Relaxed structures: In2AlAs2Sb

Shear strain was applied to In2AlAs2Sb between [010] and [001]. The strain is the decrease of the right angle between them, in hundredths of a radian. Indices refer to the conventional cell of the ordered crystal (Imm2). On the tetragonal axes of the simpler crystal in which As and Sb aren't told apart, [001] is of the type <001> and [010] is of the type <100>. Only the atoms relaxed in the strained cells.

In2AlAs2Sb (Imm2), +0.75% shear strain between [010] and [001], relaxed in PBE (GPAW):
{"group": "Cm", "cell": {"a": 19.015, "b": 4.352, "c": 4.385, "beta": 102.9}, "sites": [["Al", "2a", 0.2424, 0, 0.7422], ["As", "2a", 0.0036, 0, 0.0033], ["As", "2a", 0.1709, 0.5, 0.6704], ["In", "2a", 0.0872, 0.5, 0.0884], ["In", "2a", 0.4209, 0.5, 0.4224], ["Sb", "2a", 0.325, 0, 0.3233]]}

In2AlAs2Sb (Imm2), +1.5% shear strain between [010] and [001], relaxed in PBE (GPAW):
{"group": "Cm", "cell": {"a": 18.983, "b": 4.352, "c": 4.385, "beta": 102.49}, "sites": [["Al", "2a", 0.2424, 0, 0.7421], ["As", "2a", 0.0036, 0, 0.0031], ["As", "2a", 0.1709, 0.5, 0.6698], ["In", "2a", 0.0872, 0.5, 0.0895], ["In", "2a", 0.4209, 0.5, 0.4238], ["Sb", "2a", 0.325, 0, 0.3216]]}

In2AlAs2Sb (Imm2), +2.25% shear strain between [010] and [001], relaxed in PBE (GPAW):
{"group": "Cm", "cell": {"a": 18.952, "b": 4.352, "c": 4.385, "beta": 102.09}, "sites": [["Al", "2a", 0.2424, 0, 0.7419], ["As", "2a", 0.0036, 0, 0.0028], ["As", "2a", 0.1709, 0.5, 0.6693], ["In", "2a", 0.0872, 0.5, 0.0907], ["In", "2a", 0.4209, 0.5, 0.4253], ["Sb", "2a", 0.325, 0, 0.32]]}
